Relaxed structures: CoNiSi2

A uniaxial stress strained CoNiSi2 along [001]. Positive strain is tensile. The atoms and the rest of the lattice relaxed, so that the only stress is the imposed one.

CoNiSi2 (P21), relaxed in LDA (CP2K):
{"group": "P2_1", "cell": {"a": 4.377, "b": 4.377, "c": 4.384, "beta": 90.21}, "sites": [["Co", "2a", 0.1055, 0.3517, 0.849], ["Ni", "2a", 0.4016, 0.1467, 0.3547], ["Si", "2a", 0.0905, 0.8457, 0.6583], ["Si", "2a", 0.4022, 0.6559, 0.1517]]}

CoNiSi2 (P21), -1% uniaxial strain along [001], relaxed in PBE (VASP):
{"group": "P2_1", "cell": {"a": 4.424, "b": 4.479, "c": 4.475, "beta": 90.28}, "sites": [["Co", "2a", 0.1502, 0.149, 0.8934], ["Ni", "2a", 0.3541, 0.8526, 0.4005], ["Si", "2a", 0.1515, 0.3441, 0.4008], ["Si", "2a", 0.3427, 0.6544, 0.9082]]}

CoNiSi2 (P21), -1% uniaxial strain along [001], relaxed in LDA (CP2K):
{"group": "P2_1", "cell": {"a": 4.34, "b": 4.391, "c": 4.393, "beta": 90.21}, "sites": [["Co", "2a", 0.1502, 0.6493, 0.8936], ["Ni", "2a", 0.3547, 0.3523, 0.4015], ["Si", "2a", 0.1516, 0.8433, 0.4014], ["Si", "2a", 0.3424, 0.1551, 0.9093]]}

CoNiSi2 (P21), +1% uniaxial strain along [001], relaxed in LDA (CP2K):
{"group": "P2_1", "cell": {"a": 4.362, "b": 4.363, "c": 4.428, "beta": 90.21}, "sites": [["Co", "2a", 0.1047, 0.3526, 0.8483], ["Ni", "2a", 0.4018, 0.1458, 0.3549], ["Si", "2a", 0.0902, 0.8465, 0.6589], ["Si", "2a", 0.4028, 0.6551, 0.1517]]}

CoNiSi2 (P21), +2% uniaxial strain along [001], relaxed in LDA (CP2K):
{"group": "P2_1", "cell": {"a": 4.348, "b": 4.349, "c": 4.472, "beta": 90.19}, "sites": [["Co", "2a", 0.104, 0.3536, 0.8477], ["Ni", "2a", 0.402, 0.1449, 0.3552], ["Si", "2a", 0.09, 0.8472, 0.6594], ["Si", "2a", 0.4034, 0.6543, 0.1517]]}

CoNiSi2 (P21), +2% uniaxial strain along [001], other dimensions held, relaxed in PBE (VASP):
{"group": "P2_1", "cell": {"a": 4.459, "b": 4.465, "c": 4.558, "beta": 90.29}, "sites": [["Co", "2a", 0.1054, 0.3538, 0.8483], ["Ni", "2a", 0.4002, 0.1447, 0.3546], ["Si", "2a", 0.0912, 0.8473, 0.6592], ["Si", "2a", 0.4024, 0.6542, 0.1516]]}

CoNiSi2 (P21), +2% uniaxial strain along [001], other dimensions held, relaxed in LDA (CP2K):
{"group": "P2_1", "cell": {"a": 4.377, "b": 4.377, "c": 4.472, "beta": 90.22}, "sites": [["Co", "2a", 0.1049, 0.3535, 0.8484], ["Ni", "2a", 0.4015, 0.1449, 0.3556], ["Si", "2a", 0.09, 0.8466, 0.6594], ["Si", "2a", 0.4031, 0.655, 0.1519]]}
